Relaxed structures: HfZr2GeO8

In HfZr2GeO8, every Hf atom was replaced by Si, Nb, Sn or Ta. Each began in the structure of HfZr2GeO8, and the atoms and the lattice relaxed within its symmetry.

SiZr2GeO8 (P-4m2), unstable to distortion according to a learned potential, relaxed in PBEsol (VASP):
{"group": "P-4m2", "cell": {"a": 3.38, "c": 10.786}, "sites": [["Ge", "1c", 0.5, 0.5, 0.5], ["O", "2g", 0, 0.5, 0.1546], ["O", "2g", 0, 0.5, 0.4206], ["O", "2g", 0, 0.5, 0.659], ["O", "2g", 0, 0.5, 0.9298], ["Si", "1b", 0.5, 0.5, 0], ["Zr", "2e", 0, 0, 0.2475]]}
